Relaxed structures: AsPTe2S4

In AsPTe2S4, every As atom was replaced by Sb or Bi. Each began in the structure of AsPTe2S4, and the atoms and the lattice relaxed within its symmetry.

AsPTe2S4 (P1), relaxed in PBEsol (VASP):
8
Lattice="-0.8822 -1.0803 4.5509 5.873 0.3485 -0.2686 0.1508 8.5232 -0.1812" pbc="T T T"
Te 5.53 3.951 0.134
S 0.136 6.865 0.711
S 5.264 1.69 0.965
Te 2.348 3.604 1.109
As 2.073 7.219 1.912
S 2.132 5.184 2.915
P 5.126 7.862 3.725
S 1.144 -0.363 4.052

SbPTe2S4 (P1), held on the lattice of AsPTe2S4, relaxed in PBEsol (VASP):
8
Lattice="-0.8823 -1.0805 4.5513 5.8727 0.3492 -0.2686 0.1518 8.5232 -0.1813" pbc="T T T"
Te 5.458 3.958 0.193
S 0.138 6.863 0.606
S 5.182 1.667 0.958
Te 2.281 3.494 1.189
Sb 2.298 7.268 1.831
S 2.207 5.107 2.992
P 4.945 -0.625 3.873
S 1.095 -0.243 4.062
